Relaxed structures: Zr5Sb3Se

In Zr5Sb3Se, one Se atom in 4 was replaced by N, P or S. All runs used one cell of 36 atoms, in which the atoms and the lattice relaxed.

Zr5Sb3Se (P63/mcm), relaxed in r2SCAN (our DFT code):
{"group": "P6_3/mcm", "cell": {"a": 8.559, "c": 6.114}, "sites": [["Sb", "6g", 0, 0.395, 0.75], ["Se", "2b", 0, 0, 0], ["Zr", "4d", "1/3", "2/3", 0], ["Zr", "6g", 0, 0.2624, 0.25]]}

Zr5Sb3Se (P63/mcm), relaxed in PBEsol (our DFT code):
{"group": "P6_3/mcm", "cell": {"a": 8.458, "c": 6.062}, "sites": [["Sb", "6g", 0, 0.3956, 0.75], ["Se", "2b", 0, 0, 0], ["Zr", "4d", "1/3", "2/3", 0], ["Zr", "6g", 0, 0.2604, 0.25]]}

Zr5Sb3Se (P63/mcm), relaxed in SOGGA (VASP):
{"group": "P6_3/mcm", "cell": {"a": 8.438, "c": 6.036}, "sites": [["Sb", "6g", 0, 0.3956, 0.75], ["Se", "2b", 0, 0, 0], ["Zr", "4d", "1/3", "2/3", 0], ["Zr", "6g", 0, 0.2603, 0.25]]}

Zr5Sb3Se (P63/mcm), relaxed in HSE06 (our DFT code):
{"group": "P6_3/mcm", "cell": {"a": 8.516, "c": 6.074}, "sites": [["Sb", "6g", 0, 0.3953, 0.75], ["Se", "2b", 0, 0, 0], ["Zr", "4d", "1/3", "2/3", 0], ["Zr", "6g", 0, 0.2617, 0.25]]}

N substituting for Se in Zr5Sb3Se (P63/mcm), 1 in 4, relaxed in r2SCAN (our DFT code):
{"group": "P-31m", "cell": {"a": 8.448, "c": 12.381}, "sites": [["N", "1a", 0, 0, 0], ["Sb", "6k", 0, 0.3926, 0.3784], ["Sb", "6k", 0, 0.4059, 0.8714], ["Se", "1b", 0, 0, 0.5], ["Se", "2e", 0, 0, 0.2436], ["Zr", "2c", "1/3", "2/3", 0], ["Zr", "2d", "1/3", "2/3", 0.5], ["Zr", "4h", "1/3", "2/3", 0.253], ["Zr", "6k", 0, 0.2369, 0.0978], ["Zr", "6k", 0, 0.2614, 0.629]]}

N substituting for Se in Zr5Sb3Se (P63/mcm), 1 in 4, relaxed in PBEsol (our DFT code):
{"group": "P-31m", "cell": {"a": 8.363, "c": 12.222}, "sites": [["N", "1a", 0, 0, 0], ["Sb", "6k", 0, 0.3935, 0.3776], ["Sb", "6k", 0, 0.406, 0.8722], ["Se", "1b", 0, 0, 0.5], ["Se", "2e", 0, 0, 0.2449], ["Zr", "2c", "1/3", "2/3", 0], ["Zr", "2d", "1/3", "2/3", 0.5], ["Zr", "4h", "1/3", "2/3", 0.2522], ["Zr", "6k", 0, 0.2361, 0.0999], ["Zr", "6k", 0, 0.2599, 0.6283]]}

N substituting for Se in Zr5Sb3Se (P63/mcm), 1 in 4, relaxed in SOGGA (VASP):
{"group": "P-31m", "cell": {"a": 8.346, "c": 12.158}, "sites": [["N", "1a", 0, 0, 0], ["Sb", "6k", 0, 0.3936, 0.3771], ["Sb", "6k", 0, 0.4058, 0.8723], ["Se", "1b", 0, 0, 0.5], ["Se", "2e", 0, 0, 0.2452], ["Zr", "2c", "1/3", "2/3", 0], ["Zr", "2d", "1/3", "2/3", 0.5], ["Zr", "4h", "1/3", "2/3", 0.2519], ["Zr", "6k", 0, 0.2365, 0.1008], ["Zr", "6k", 0, 0.2598, 0.628]]}

N substituting for Se in Zr5Sb3Se (P63/mcm), 1 in 4, relaxed in HSE06 (our DFT code):
{"group": "P-31m", "cell": {"a": 8.402, "c": 12.309}, "sites": [["N", "1a", 0, 0, 0], ["Sb", "6k", 0, 0.3929, 0.3783], ["Sb", "6k", 0, 0.4062, 0.8716], ["Se", "1b", 0, 0, 0.5], ["Se", "2e", 0, 0, 0.2435], ["Zr", "2c", "1/3", "2/3", 0], ["Zr", "2d", "1/3", "2/3", 0.5], ["Zr", "4h", "1/3", "2/3", 0.2526], ["Zr", "6k", 0, 0.2367, 0.0983], ["Zr", "6k", 0, 0.2603, 0.6294]]}

P substituting for Se in Zr5Sb3Se (P63/mcm), 1 in 4, relaxed in r2SCAN (our DFT code):
{"group": "P-31m", "cell": {"a": 8.532, "c": 12.256}, "sites": [["P", "1a", 0, 0, 0], ["Sb", "6k", 0, 0.3939, 0.3758], ["Sb", "6k", 0, 0.3992, 0.8741], ["Se", "1b", 0, 0, 0.5], ["Se", "2e", 0, 0, 0.2482], ["Zr", "2c", "1/3", "2/3", 0], ["Zr", "2d", "1/3", "2/3", 0.5], ["Zr", "4h", "1/3", "2/3", 0.2509], ["Zr", "6k", 0, 0.2548, 0.1163], ["Zr", "6k", 0, 0.2622, 0.6265]]}

P substituting for Se in Zr5Sb3Se (P63/mcm), 1 in 4, relaxed in PBEsol (our DFT code):
{"group": "P-31m", "cell": {"a": 8.436, "c": 12.129}, "sites": [["P", "1a", 0, 0, 0], ["Sb", "6k", 0, 0.3946, 0.3753], ["Sb", "6k", 0, 0.3989, 0.8745], ["Se", "1b", 0, 0, 0.5], ["Se", "2e", 0, 0, 0.2486], ["Zr", "2c", "1/3", "2/3", 0], ["Zr", "2d", "1/3", "2/3", 0.5], ["Zr", "4h", "1/3", "2/3", 0.2504], ["Zr", "6k", 0, 0.254, 0.1175], ["Zr", "6k", 0, 0.2605, 0.6262]]}

P substituting for Se in Zr5Sb3Se (P63/mcm), 1 in 4, relaxed in SOGGA (VASP):
{"group": "P-31m", "cell": {"a": 8.419, "c": 12.065}, "sites": [["P", "1a", 0, 0, 0], ["Sb", "6k", 0, 0.3948, 0.3752], ["Sb", "6k", 0, 0.3988, 0.8747], ["Se", "1b", 0, 0, 0.5], ["Se", "2e", 0, 0, 0.2486], ["Zr", "2c", "1/3", "2/3", 0], ["Zr", "2d", "1/3", "2/3", 0.5], ["Zr", "4h", "1/3", "2/3", 0.2503], ["Zr", "6k", 0, 0.2543, 0.1179], ["Zr", "6k", 0, 0.2603, 0.6261]]}

P substituting for Se in Zr5Sb3Se (P63/mcm), 1 in 4, relaxed in HSE06 (our DFT code):
{"group": "P-31m", "cell": {"a": 8.489, "c": 12.179}, "sites": [["P", "1a", 0, 0, 0], ["Sb", "6k", 0, 0.3942, 0.3759], ["Sb", "6k", 0, 0.3995, 0.8741], ["Se", "1b", 0, 0, 0.5], ["Se", "2e", 0, 0, 0.2478], ["Zr", "2c", "1/3", "2/3", 0], ["Zr", "2d", "1/3", "2/3", 0.5], ["Zr", "4h", "1/3", "2/3", 0.2508], ["Zr", "6k", 0, 0.2546, 0.1163], ["Zr", "6k", 0, 0.2613, 0.6269]]}

S substituting for Se in Zr5Sb3Se (P63/mcm), 1 in 4, relaxed in r2SCAN (our DFT code):
{"group": "P-31m", "cell": {"a": 8.526, "c": 12.252}, "sites": [["S", "1a", 0, 0, 0], ["Sb", "6k", 0, 0.3943, 0.3755], ["Sb", "6k", 0, 0.3979, 0.8742], ["Se", "1b", 0, 0, 0.5], ["Se", "2e", 0, 0, 0.2476], ["Zr", "2c", "1/3", "2/3", 0], ["Zr", "2d", "1/3", "2/3", 0.5], ["Zr", "4h", "1/3", "2/3", 0.2504], ["Zr", "6k", 0, 0.2563, 0.1168], ["Zr", "6k", 0, 0.2616, 0.6261]]}

S substituting for Se in Zr5Sb3Se (P63/mcm), 1 in 4, relaxed in PBEsol (our DFT code):
{"group": "P-31m", "cell": {"a": 8.428, "c": 12.138}, "sites": [["S", "1a", 0, 0, 0], ["Sb", "6k", 0, 0.3948, 0.3753], ["Sb", "6k", 0, 0.3984, 0.8744], ["Se", "1b", 0, 0, 0.5], ["Se", "2e", 0, 0, 0.2481], ["Zr", "2c", "1/3", "2/3", 0], ["Zr", "2d", "1/3", "2/3", 0.5], ["Zr", "4h", "1/3", "2/3", 0.2503], ["Zr", "6k", 0, 0.2542, 0.1173], ["Zr", "6k", 0, 0.2601, 0.626]]}

S substituting for Se in Zr5Sb3Se (P63/mcm), 1 in 4, relaxed in SOGGA (VASP):
{"group": "P-31m", "cell": {"a": 8.409, "c": 12.08}, "sites": [["S", "1a", 0, 0, 0], ["Sb", "6k", 0, 0.395, 0.3752], ["Sb", "6k", 0, 0.3984, 0.8744], ["Se", "1b", 0, 0, 0.5], ["Se", "2e", 0, 0, 0.2482], ["Zr", "2c", "1/3", "2/3", 0], ["Zr", "2d", "1/3", "2/3", 0.5], ["Zr", "4h", "1/3", "2/3", 0.2503], ["Zr", "6k", 0, 0.2542, 0.1175], ["Zr", "6k", 0, 0.2599, 0.626]]}

S substituting for Se in Zr5Sb3Se (P63/mcm), 1 in 4, relaxed in HSE06 (our DFT code):
{"group": "P-31m", "cell": {"a": 8.478, "c": 12.189}, "sites": [["S", "1a", 0, 0, 0], ["Sb", "6k", 0, 0.3947, 0.3756], ["Sb", "6k", 0, 0.3985, 0.8741], ["Se", "1b", 0, 0, 0.5], ["Se", "2e", 0, 0, 0.2473], ["Zr", "2c", "1/3", "2/3", 0], ["Zr", "2d", "1/3", "2/3", 0.5], ["Zr", "4h", "1/3", "2/3", 0.2504], ["Zr", "6k", 0, 0.2555, 0.1163], ["Zr", "6k", 0, 0.2604, 0.6263]]}
